Relaxed structures: Zr6PdBi2

In Zr6PdBi2, one Bi atom in 6 was replaced by Cd, Sn or Pb. All runs used one cell of 27 atoms, in which the atoms and the lattice relaxed.

Cd substituting for Bi in Zr6PdBi2 (P31m), 1 in 6, relaxed in r2SCAN:
{"group": "R3", "cell": {"a": 13.875, "c": 10.989}, "sites": [["Bi", "3a", 0, 0, 0.3431], ["Bi", "3a", 0, 0, 0.9908], ["Bi", "9b", 0.0034, 0.3344, 0], ["Cd", "3a", 0, 0, 0.6662], ["Pd", "9b", 0.001, 0.6668, 0.8333], ["Zr", "9b", 0.0647, 0.1961, 0.1666], ["Zr", "9b", 0.0677, 0.2032, 0.5058], ["Zr", "9b", 0.0678, 0.203, 0.8274], ["Zr", "9b", 0.1649, 0.7483, 0.0011], ["Zr", "9b", 0.1665, 0.7493, 0.3341], ["Zr", "9b", 0.1666, 0.7493, 0.6649]]}

Cd substituting for Bi in Zr6PdBi2 (P31m), 1 in 6, relaxed in PBEsol:
{"group": "R3", "cell": {"a": 13.745, "c": 10.847}, "sites": [["Bi", "3a", 0, 0, 0.009], ["Bi", "3a", 0, 0, 0.6581], ["Bi", "9b", 0.0031, 0.3343, 0.6667], ["Cd", "3a", 0, 0, 0.3329], ["Pd", "9b", 0.0007, 0.6668, 0.5], ["Zr", "9b", 0.0657, 0.1967, 0.8332], ["Zr", "9b", 0.0685, 0.203, 0.4949], ["Zr", "9b", 0.0686, 0.2033, 0.1718], ["Zr", "9b", 0.1659, 0.7488, 0.6677], ["Zr", "9b", 0.1674, 0.7498, 0.3319], ["Zr", "9b", 0.1679, 0.7494, 0.0004]]}

Sn substituting for Bi in Zr6PdBi2 (P31m), 1 in 6, relaxed in r2SCAN:
{"group": "R3", "cell": {"a": 13.781, "c": 11.148}, "sites": [["Bi", "3a", 0, 0, 0.335], ["Bi", "3a", 0, 0, 0.9984], ["Bi", "9b", 0.001, 0.3337, 0], ["Pd", "9b", 0.0001, 0.6667, 0.5001], ["Sn", "3a", 0, 0, 0.6665], ["Zr", "9b", 0.0656, 0.1986, 0.5025], ["Zr", "9b", 0.0658, 0.1985, 0.8307], ["Zr", "9b", 0.066, 0.199, 0.1667], ["Zr", "9b", 0.1643, 0.7486, 0.0002], ["Zr", "9b", 0.165, 0.7492, 0.6663], ["Zr", "9b", 0.1664, 0.7482, 0.3336]]}

Sn substituting for Bi in Zr6PdBi2 (P31m), 1 in 6, relaxed in PBEsol:
{"group": "R3", "cell": {"a": 13.667, "c": 10.99}, "sites": [["Bi", "3a", 0, 0, 0.0016], ["Bi", "3a", 0, 0, 0.6651], ["Bi", "9b", 0.0009, 0.3337, 0.6666], ["Pd", "9b", 0, 0.6665, 0.8334], ["Sn", "3a", 0, 0, 0.3332], ["Zr", "9b", 0.0664, 0.199, 0.169], ["Zr", "9b", 0.0667, 0.199, 0.4976], ["Zr", "9b", 0.0669, 0.1996, 0.8333], ["Zr", "9b", 0.1653, 0.7491, 0.6668], ["Zr", "9b", 0.1659, 0.7497, 0.3331], ["Zr", "9b", 0.1673, 0.7486, 0.0002]]}

Pb substituting for Bi in Zr6PdBi2 (P31m), 1 in 6, relaxed in r2SCAN:
{"group": "R3", "cell": {"a": 13.796, "c": 11.165}, "sites": [["Bi", "3a", 0, 0, 0.0015], ["Bi", "3a", 0, 0, 0.6652], ["Bi", "9b", 0.0003, 0.3334, 0.6666], ["Pb", "3a", 0, 0, 0.3332], ["Pd", "9b", 0.0001, 0.6668, 0.5001], ["Zr", "9b", 0.066, 0.199, 0.8334], ["Zr", "9b", 0.0665, 0.2002, 0.1672], ["Zr", "9b", 0.0665, 0.2001, 0.4993], ["Zr", "9b", 0.1647, 0.7489, 0.6671], ["Zr", "9b", 0.1648, 0.7489, 0.333], ["Zr", "9b", 0.1652, 0.7485, 0]]}

Pb substituting for Bi in Zr6PdBi2 (P31m), 1 in 6, relaxed in PBEsol:
{"group": "R3", "cell": {"a": 13.682, "c": 11.011}, "sites": [["Bi", "3a", 0, 0, 0.3348], ["Bi", "3a", 0, 0, 0.9984], ["Bi", "9b", 0.0002, 0.3335, 0], ["Pb", "3a", 0, 0, 0.6667], ["Pd", "9b", 0.0002, 0.6667, 0.8334], ["Zr", "9b", 0.0667, 0.1993, 0.1666], ["Zr", "9b", 0.0675, 0.2006, 0.5005], ["Zr", "9b", 0.0675, 0.2008, 0.8328], ["Zr", "9b", 0.1655, 0.7494, 0.0004], ["Zr", "9b", 0.1657, 0.7493, 0.6663], ["Zr", "9b", 0.166, 0.7488, 0.3334]]}
